Computed properties of BaGa2SiN4 (I-42m)

BaGa2SiN4 was built from CaGa2SiN4 (I-42m) by replacing Ca by Ba.

How was it computed?
r2SCAN: meta-GGA DFT (VASP), gave the structure
HSE06: hybrid DFT (VASP), at the r2SCAN geometry

Computing times, on virtual CPUs of a shared Intel Xeon server
Method | k-points | One run
r2SCAN (VASP) | 8×8×8 | 3.9 min on 1 CPU
mBJ (VASP) | 8×8×8 | 3.8 min on 1 CPU
TASK (VASP) | 8×8×8 | 3.5 min on 1 CPU
M05-2X (VASP) | 4×4×4 | 12 min on 8 CPUs
HSE06 (VASP) | 4×4×4 | 8.9 min on 8 CPUs
One run is the wall time to compute the 8-atom cell from scratch, at fixed geometry with those k-points, plus any analysis of its bands, orbitals and charges, which differs between methods.

For the thermal conductivity, force constants were fitted to randomly displaced supercells, with k-meshes of their own, for the phonons' Boltzmann equation with three-phonon, four-phonon and isotope scattering. The crystal is perfect, ordered and at its 0 K volume, and conduction and scattering by electrons are left out. With r2SCAN or PBEsol, half of about 90 measured crystals came within a fifth and nine in ten within a factor of 2, not counting the softest and most anharmonic, for which no value is given. Heat that tunnels between modes is added, by Wigner's formula. Where no program gave Born charges under r2SCAN, PBEsol's were used, which in eleven tests changed a value by up to 4%. A learned potential lacks long-range dipole forces, and is typically 10 to 25% from DFT.

Where are the atoms?
Tetragonal, I-42m (No. 121), with a = 5.149 Å, c = 7.818 Å
N 8i (0.313, 0.313, 0.142)
Si 2b (0, 0, 1/2)
Ba 2a (0, 0, 0)
Ga 4d (0, 1/2, 1/4)

What does the calculation predict?
Method | Band gap (eV) | Formation energy (eV/atom) | Volume per atom (Å³) | Mean lattice thermal conductivity at 300 K (W/(m K))
r2SCAN | 0.55 | −0.674 | 12.95 | 7.6
HSE06 | 1.41 | n/a | n/a | n/a

In r2SCAN the gap is indirect; the valence edge is mainly N p; the conduction edge is mainly Ga s and N s. M05-2X typically makes a semiconductor's gap 2.1 eV too wide. The hybrid M05-2X in the program VASP disagrees on the band gap, giving 4.50 eV.

What is known of its stability?
At 0 K, r2SCAN finds no imaginary vibration at the zone centre.